Relaxed structures: WMo2

In WMo2, every W atom was replaced by Nb or Ta. Each began in the structure of WMo2, and the atoms and the lattice relaxed within its symmetry.

TaMo2 (P-3m1), relaxed in LDA (Quantum ESPRESSO):
{"group": "P-3m1", "cell": {"a": 4.434, "c": 2.757}, "sites": [["Mo", "2d", "1/3", "2/3", 0.1596], ["Ta", "1b", 0, 0, 0.5]]}

TaMo2 (P-3m1), relaxed in r2SCAN (our DFT code):
{"group": "P-3m1", "cell": {"a": 4.493, "c": 2.798}, "sites": [["Mo", "2d", "1/3", "2/3", 0.1571], ["Ta", "1b", 0, 0, 0.5]]}

TaMo2 (P-3m1), held on the lattice of WMo2, relaxed in PBEsol (our DFT code):
{"group": "P-3m1", "cell": {"a": 4.437, "c": 2.717}, "sites": [["Mo", "2d", "1/3", "2/3", 0.1583], ["Ta", "1b", 0, 0, 0.5]]}

TaMo2 (P-3m1), held on the lattice of WMo2, relaxed in LDA (Quantum ESPRESSO):
{"group": "P-3m1", "cell": {"a": 4.412, "c": 2.7}, "sites": [["Mo", "2d", "1/3", "2/3", 0.1594], ["Ta", "1b", 0, 0, 0.5]]}
